Relaxed structures: MgCd2STe2

In MgCd2STe2, every Mg atom was replaced by Zn or Hg. Each began in the structure of MgCd2STe2, and the atoms and the lattice relaxed within its symmetry.

ZnCd2STe2 (C222), relaxed in PBEsol (our DFT code):
{"group": "C222", "cell": {"a": 4.483, "b": 7.097, "c": 9.667}, "sites": [["Cd", "4k", 0.25, 0.25, 0.6553], ["S", "2c", 0, 0.5, 0.5], ["Te", "4k", 0.25, 0.25, 0.1651], ["Zn", "2b", 0, 0.5, 0]]}

ZnCd2STe2 (C222), relaxed in r2SCAN (our DFT code):
{"group": "C222", "cell": {"a": 4.52, "b": 7.154, "c": 9.831}, "sites": [["Cd", "4k", 0.25, 0.25, 0.6557], ["S", "2c", 0, 0.5, 0.5], ["Te", "4k", 0.25, 0.25, 0.1646], ["Zn", "2b", 0, 0.5, 0]]}

ZnCd2STe2 (C222), relaxed in HSE06 (our DFT code):
{"group": "C222", "cell": {"a": 4.52, "b": 7.171, "c": 9.822}, "sites": [["Cd", "4k", 0.25, 0.25, 0.6556], ["S", "2c", 0, 0.5, 0.5], ["Te", "4k", 0.25, 0.25, 0.1655], ["Zn", "2b", 0, 0.5, 0]]}

ZnCd2STe2 (C222), relaxed in LDA (CP2K):
{"group": "C222", "cell": {"a": 4.462, "b": 7.064, "c": 9.619}, "sites": [["Cd", "4k", 0.25, 0.25, 0.6555], ["S", "2c", 0, 0.5, 0.5], ["Te", "4k", 0.25, 0.25, 0.1648], ["Zn", "2b", 0, 0.5, 0]]}

HgCd2STe2 (C2), relaxed in r2SCAN (our DFT code):
{"group": "C2", "cell": {"a": 7.474, "b": 4.483, "c": 10.213, "beta": 93.74}, "sites": [["Cd", "4c", 0.2196, 0.2113, 0.3526], ["Hg", "2a", 0, 0.6642, 0], ["S", "2b", 0, 0.4779, 0.5], ["Te", "4c", 0.227, 0.2176, 0.8154]]}

HgCd2STe2 (C2), relaxed in r2SCAN0 (VASP):
{"group": "C2", "cell": {"a": 7.439, "b": 4.462, "c": 10.185, "beta": 93.66}, "sites": [["Cd", "4c", 0.2221, 0.2136, 0.352], ["Hg", "2a", 0, 0.6578, 0], ["S", "2b", 0, 0.4767, 0.5], ["Te", "4c", 0.2296, 0.2191, 0.816]]}

HgCd2STe2 (C2), relaxed in HSE06 (our DFT code):
{"group": "C2", "cell": {"a": 7.479, "b": 4.499, "c": 10.178, "beta": 93.59}, "sites": [["Cd", "4c", 0.2226, 0.2139, 0.3522], ["Hg", "2a", 0, 0.6576, 0], ["S", "2b", 0, 0.4747, 0.5], ["Te", "4c", 0.2291, 0.2199, 0.8158]]}

HgCd2STe2 (C2), relaxed in LDA (CP2K):
{"group": "C2", "cell": {"a": 7.289, "b": 4.398, "c": 9.923, "beta": 92.11}, "sites": [["Cd", "4c", 0.2167, 0.2075, 0.3508], ["Hg", "2a", 0, 0.6564, 0], ["S", "2b", 0, 0.4941, 0.5], ["Te", "4c", 0.2135, 0.2172, 0.8197]]}
